Crystal record: NiSiP2 (P-4m2)

The starting structure is a calculated one from the Alexandria database (agm002022856).

r2SCAN: meta-GGA DFT (our DFT code), gave the structure
PBEsol: plane-wave DFT (our DFT code), relaxed for itself

Computing times, on virtual CPUs of a shared AMD EPYC server
Method | k-points | One run
r2SCAN (our DFT code) | 10×10×6 | 28 s on 1 CPU
PBEsol (our DFT code) | 10×10×6 | 23 s on 1 CPU
r2SCAN-L (VASP) | 10×10×6 | not given
revTPSS (VASP) | 10×10×6 | not given
HSE06 (our DFT code) | 8×8×5 | 48 s on 2 CPUs
HISS (our DFT code) | 8×8×5 | 46 s on 2 CPUs
RPA@r2SCAN (VASP) | n/a | not given
One run is the wall time to compute the 4-atom cell from scratch, at fixed geometry with those k-points, plus any analysis of its bands, orbitals and charges, which differs between methods. The RPA's time for a cell covers about twenty starts of its program, on the primitive cell and several k-meshes, which count as one run.

The properties listed below are for a state with no moment on Ni. The formation energy's elemental references include orthorhombic P. The plasma energy is the unscreened one, from the bands' slopes on the Fermi surface, which was sampled on a fine grid of its own, and not on the k-mesh. It is not the plasmon's energy, which is shifted by transitions between bands. Among metals that have been measured, Drude fits to optical data mostly come within 10% of such values for simple and noble metals. They are up to about 40% lower for transition metals and their compounds, and lower still for strongly correlated ones. The mean over directions is a root mean square. The product ρλ of resistivity and mean free path follows from the Fermi surface alone, which was sampled on a fine grid of its own, and not on the k-mesh. It assumes one mean free path λ for all electrons, and gives neither ρ nor λ by itself. The smaller it is, the less resistivity a thin film's or wire's surfaces add. As a guide to real films it is rough: among metals that have been measured, fits to resistivity against thickness match it for some, and are larger for most, at times tenfold. The mean over directions is a harmonic one.

The crystal is tetragonal (P-4m2). Its primitive cell in extended XYZ format, in Å:
4
Lattice="3.4818 0 0 0 3.4818 0 0 0 5.5083" pbc="T T T"
Si 1.741 1.741 2.754
P 0 1.741 1.329
P 1.741 0 4.179
Ni 0 0 0

Method | Formation energy (eV/atom) | Volume per atom (Å³) | Drude plasma energy (mean over directions), in eV | Resistivity times mean free path, ρλ (mean over directions), in 10⁻¹⁶ Ω m²
r2SCAN | −0.317 | 16.69 | 4.34 | 15.0
PBEsol | −0.306 | 16.48 | 4.40 | 14.6

It has no band gap in r2SCAN, and the states at the Fermi level are mainly Ni d and P p. It has none in HSE06 or HISS either.

At 0 K, PBEsol finds an imaginary vibration in a supercell of 128 atoms, which may only come from too few k-points, though PBEsol in the program Quantum ESPRESSO finds no imaginary vibration at the zone centre. The RPA's numerical error is about 5 meV per atom in a crystal with a clear gap and 15 in one without, or at times three times that, so it doesn't resolve smaller differences. Its formation energies count from magnetic elements whose own energies can be 0.1 to 0.2 eV per atom off. In RPA@r2SCAN (VASP), at the r2SCAN geometry, this crystal's formation energy from the elements is −0.234 eV/atom.